Cubic ScInN2 from first principles

This crystal was modelled from ScInN2 (R-3m; itself made from ScN by substitution) by rearranging the Sc and In atoms into a pattern of space group Fd-3m.

Method
The geometry is from PBEsol (420 eV cutoff) under symmetry constraints. Single-point runs followed with the hybrid PBE0+D3(BJ). Values from the machine-learned potential SevenNet-l3i5+D3(BJ) follow a separate relaxation.

Computing times, on virtual CPUs of a shared Intel Xeon (Granite Rapids) server
Method | k-points | One run
PBEsol | 5×5×5 | 30 s on 1 CPU
r2SCAN | 5×5×5 | 25 s on 1 CPU
PBE0+D3(BJ) | 3×3×3 | 2.3 min on 1 CPU
SevenNet-l3i5+D3(BJ) | n/a | 1 s on 1 CPU
One run is the wall time to compute the 16-atom cell from scratch, at fixed geometry with those k-points, plus any analysis of its bands, orbitals and charges, which differs between methods.

Structure
The crystal is cubic (Fd-3m). Its primitive cell in extended XYZ format, in Å:
16
Lattice="0.0497 3.7233 -5.266 -3.299 1.8478 5.2248 3.15 1.8764 5.306" pbc="T T T"
N -0.155 3.691 6.488
N 0.033 1.829 1.224
N -1.649 4.713 1.203
N 1.577 4.662 1.197
N 0.057 3.756 -1.363
N -0.131 5.618 3.901
N 1.551 2.735 3.922
N -1.674 2.786 3.928
Sc -0.148 3.724 10.461
Sc -0.074 1.862 5.196
Sc -1.698 4.648 5.175
Sc -1.723 2.786 7.808
In 1.526 4.662 5.216
In 1.501 2.8 7.849
In -0.123 5.586 7.828
In -0.049 3.724 2.563

Properties
Property | Method and value
Band gap (eV) | PBEsol gives 1.63, PBE0+D3(BJ) gives 3.57
Formation energy (eV/atom) | PBEsol gives −0.909, SevenNet-l3i5+D3(BJ) gives −0.967
Volume per atom (Å³) | PBEsol gives 11.86, SevenNet-l3i5+D3(BJ) gives 12.03
Mean static permittivity | PBEsol gives 43.7

In PBEsol the gap is indirect; the valence edge is mainly N p; the conduction edge is mainly Sc d and In s.

Stability
At 0 K, PBEsol finds no imaginary vibration at the zone centre. In PBEsol another ordering, of space group R-3m, lies 4 meV/atom lower.